NaLuRhSb (P4222)

This crystal was derived from LiScRhSb (F-43m) by replacing Sc by Lu, then replacing Li by Na, then rearranging the Na and Rh atoms into a pattern of space group P4222.

How was it computed?
We optimised the atoms and lattice with plane-wave r2SCAN in our DFT code, keeping the symmetry. We then ran the hybrid HSE06 (our DFT code) on the result. For comparison we relaxed it with PBEsol (our DFT code).

Computing times, on virtual CPUs of a shared AMD EPYC server
Method | k-points | One run
r2SCAN (our DFT code) | 5×5×5 | 3 min on 1 CPU
r2SCAN (VASP) | 5×5×5 | not given
PBEsol (our DFT code) | 5×5×5 | 1.9 min on 1 CPU
mBEEF (VASP) | 5×5×5 | not given
HSE06 (our DFT code) | 5×5×5 | 2.3 min on 12 CPUs
One run is the wall time to compute the 16-atom cell from scratch, at fixed geometry with those k-points, plus any analysis of its bands, orbitals and charges, which differs between methods.

A machine-learned potential finds that this structure, once disturbed, distorts and gains at least 119 meV per atom. HSE06 tends to make a metal's bands too wide and its moments too large, so a GGA is often nearer to measurement. The density of states is a broadened average over interpolated bands, and can be 20% or more from the value at the Fermi level itself.

Where are the atoms?
data_NaLuRhSb
_symmetry_space_group_name_H-M 'P4222'
_symmetry_Int_Tables_number 93
_cell_length_a 7.368
_cell_length_b 7.368
_cell_length_c 6.164
_cell_angle_alpha 90
_cell_angle_beta 90
_cell_angle_gamma 90
loop_
_atom_site_label
_atom_site_fract_x
_atom_site_fract_y
_atom_site_fract_z
Na1 0 0 0
Na2 0 0.5 0
Rh1 0.5 0 0
Rh2 0.5 0.5 0
Lu1 0.2862 0.7138 0.25
Sb1 0.2588 0.2588 0.25

What does the calculation predict?
Formation energy (eV/atom): r2SCAN gives −0.468, PBEsol gives −0.379
Volume per atom (Å³): r2SCAN gives 20.91, PBEsol gives 20.38
Density of states within 0.4 eV of E_F (states/eV per atom): r2SCAN gives 0.34, HSE06 gives 0.19, PBEsol gives 0.40

It has no band gap in r2SCAN. It has none in HSE06 either.

What is known of its stability?
At 0 K, PBEsol finds it unstable, with imaginary vibration at the zone centre (down to 66i cm⁻¹). In r2SCAN another ordering, of space group F-43m, lies 178 meV/atom lower.